Computed properties of PtGeSb2TeSe4 (Cm)

PtGeSb2TeSe4 was derived from SnGeSb2Te5 (Cm; itself made from Ge2Sb2Te5 by substitution) by replacing 80% of the Te by Se in an ordered pattern, then replacing Sn by Pt.

How was it computed?
r2SCAN: meta-GGA DFT (VASP), gave the structure
PET-OMat-S: machine-learned potential, relaxed for itself

Computing times, on virtual CPUs of a shared server
Method | k-points | One run
r2SCAN (VASP) | 6×6×5 | not given
r2SCAN (GPAW) | 6×6×5 | 6.3 min on 8 CPUs
revTPSS (VASP) | 6×6×5 | not given
PET-OMat-S | n/a | under 1 s on 1 CPU
One run is the wall time to compute the 9-atom cell from scratch, at fixed geometry with those k-points, plus any analysis of its bands, orbitals and charges, which differs between methods.

A machine-learned potential finds that this structure, once disturbed, distorts and gains at least 29 meV per atom. The density of states is a broadened average over interpolated bands, and can be 20% or more from the value at the Fermi level itself.

Where are the atoms?
{"space_group": "Cm (No. 8)", "abc_angstrom": [12.361, 5.886, 8.732], "angles": [90, 132.46, 90], "sites": [["Ge", "2a", 0.2688, 0, 0.1503], ["Pt", "2a", 0.503, 0, 0.0116], ["Sb", "2a", 0.1023, 0, 0.4038], ["Sb", "2a", 0.8896, 0, 0.5775], ["Te", "2a", 0.4257, 0, 0.6457], ["Se", "2a", 0.2331, 0, 0.8345], ["Se", "2a", 0.01, 0, 0.0181], ["Se", "2a", 0.7727, 0, 0.1873], ["Se", "2a", 0.5947, 0, 0.3711]]}

What is known of its stability?
At 0 K, PET-OMat-S finds it unstable, with imaginary vibration at the zone centre (down to 72i cm⁻¹).

What does the calculation predict?
Formation energy (eV/atom): r2SCAN gives −0.125, PET-OMat-S gives −0.139
Volume per atom (Å³): r2SCAN gives 26.04, PET-OMat-S gives 26.66
Density of states at E_F (states/eV per atom): r2SCAN gives 0.43

It has no band gap in r2SCAN, and the states at the Fermi level are mainly Pt d, Se p and Sb p.